Crystal record: Pb3SnF10 (Pmmm)

Pb3SnF10 was built from Pb3TiF10 (Pmmm; itself made from BaYF5 by substitution) by replacing Ti by Sn.

VASP relaxed the cell in PBE, with PBE PAW potentials (F, Sn_d, Pb_d), a 520 eV cutoff, Gaussian smearing of 0.02 eV. A copy was also relaxed with the machine-learned potential PET-MAD-S 1.6.

Computing times, on virtual CPUs of a shared server
Method | k-points | One run
PBE (VASP) | 7×4×3 | 4.7 min on 2 CPUs
PET-MAD-S 1.6 | n/a | under 1 s on 1 CPU
One run is the wall time to compute the 14-atom cell from scratch, at fixed geometry with those k-points, plus any analysis of its bands, orbitals and charges, which differs between methods.

A machine-learned potential finds that this structure, once disturbed, distorts and gains at least 84 meV per atom. Spin-orbit coupling is left out of the properties listed below, though the crystal holds Pb.

{"space_group": "Pmmm (No. 47)", "abc_angstrom": [3.864, 6.901, 7.637], "angles": [90, 90, 90], "sites": [["F", "4u", 0, 0.1841, 0.2121], ["F", "2o", 0.5, 0.1691, 0], ["F", "1e", 0, 0.5, 0], ["F", "2p", 0.5, 0.2319, 0.5], ["F", "1g", 0, 0.5, 0.5], ["Sn", "1a", 0, 0, 0], ["Pb", "2t", 0.5, 0.5, 0.257], ["Pb", "1c", 0, 0, 0.5]]}

Sn has 8 F at 2.06 to 2.26 Å.

At 0 K, PET-MAD-S 1.6 finds it unstable, with imaginary vibration at the zone centre (down to 113i cm⁻¹).

Property | PBE | PET-MAD-S 1.6
Band gap (eV) | 2.29 | n/a
Formation energy (eV/atom) | −2.301 | −2.555
Volume per atom (Å³) | 14.54 | 13.88
Harmonic-mean electron mass (m_e) | 1.353 | n/a
Harmonic-mean hole mass (m_e) | 1.69 | n/a

In PBE the gap is indirect; the valence edge is mainly F p and Pb s; the conduction edge is mainly Sn s and F p.